Relaxed structures: Co6Ga5Ge

In Co6Ga5Ge, the spins of the Co atoms were started parallel, alternating in sign from one plane of Co to the next, or absent. Indices refer to the conventional cell of the ordered crystal (Cmmm). The atoms, the lattice and the sizes of the moments relaxed in each state.

Co6Ga5Ge (Cmmm), spins alternating (001) planes, relaxed in PBEsol (GPAW):
{"group": "Cmmm", "cell": {"a": 4.067, "b": 12.216, "c": 5.637}, "sites": [["Co", "4k", 0, 0, 0.2576], ["Co", "8n", 0, 0.3368, 0.2515], ["Ga", "2b", 0, 0.5, 0], ["Ga", "4i", 0, 0.167, 0], ["Ga", "4j", 0, 0.1703, 0.5], ["Ge", "2c", 0, 0.5, 0.5]]}

Co6Ga5Ge (Cmmm), no spin, relaxed in PBEsol (GPAW):
{"group": "Cmmm", "cell": {"a": 4.055, "b": 12.186, "c": 5.651}, "sites": [["Co", "4k", 0, 0, 0.2577], ["Co", "8n", 0, 0.3371, 0.2515], ["Ga", "2b", 0, 0.5, 0], ["Ga", "4i", 0, 0.1671, 0], ["Ga", "4j", 0, 0.1704, 0.5], ["Ge", "2c", 0, 0.5, 0.5]]}
